CsRbCa2I6 (P4/mmm)

CsRbCa2I6 was modelled from CsRbPb2Cl6 (P4/mmm; itself made from CsPbCl3 by substitution) by replacing Cl by I, then replacing Pb by Ca.

Method
The geometry is from PBEsol (GPAW, 550 eV cutoff) under symmetry constraints. Single-point runs followed with the hybrid HSE06@PBE (GPAW). Values from the machine-learned potential PET-OMat-S+D3(BJ) follow a separate relaxation.

Computing times, on virtual CPUs of a shared server
Method | k-points | One run
PBEsol (GPAW) | 4×4×2 | 3.7 min on 2 CPUs
HSE06@PBE (GPAW) | 3×3×1 | 53 s on 4 CPUs
PET-OMat-S+D3(BJ) | n/a | under 1 s on 1 CPU
One run is the wall time to compute the 10-atom cell from scratch, at fixed geometry with those k-points, plus any analysis of its bands, orbitals and charges, which differs between methods.

A machine-learned potential finds that this structure, once disturbed, distorts and gains at least 25 meV per atom. The HSE06@PBE k-mesh misses a band edge, which was reached by a step of 0.12 eV along the PBEsol bands. Spin-orbit coupling is left out of the properties listed below, though the crystal holds I. The formation energy's elemental references include the I2 molecule.

Structure
{"space_group": "P4/mmm (No. 123)", "abc_angstrom": [6.08, 6.08, 12.161], "angles": [90, 90, 90], "sites": [["I", "4i", 0, 0.5, 0.2484], ["I", "1c", 0.5, 0.5, 0], ["I", "1d", 0.5, 0.5, 0.5], ["Rb", "1a", 0, 0, 0], ["Cs", "1b", 0, 0, 0.5], ["Ca", "2h", 0.5, 0.5, 0.2497]]}

Properties
Property | Method and value
Band gap (eV) | PBEsol gives 3.55, HSE06@PBE gives 4.53
Formation energy (eV/atom) | PBEsol gives −1.765, PET-OMat-S+D3(BJ) gives −1.860
Volume per atom (Å³) | PBEsol gives 44.96, PET-OMat-S+D3(BJ) gives 45.36
Bulk modulus (GPa) | PBEsol gives 17, PET-OMat-S+D3(BJ) gives 17

In PBEsol the gap is indirect; the valence edge is mainly I p; the conduction edge is mainly I s and Rb s.

Stability
At 0 K, PET-OMat-S+D3(BJ) finds a vibration that is very soft or unstable.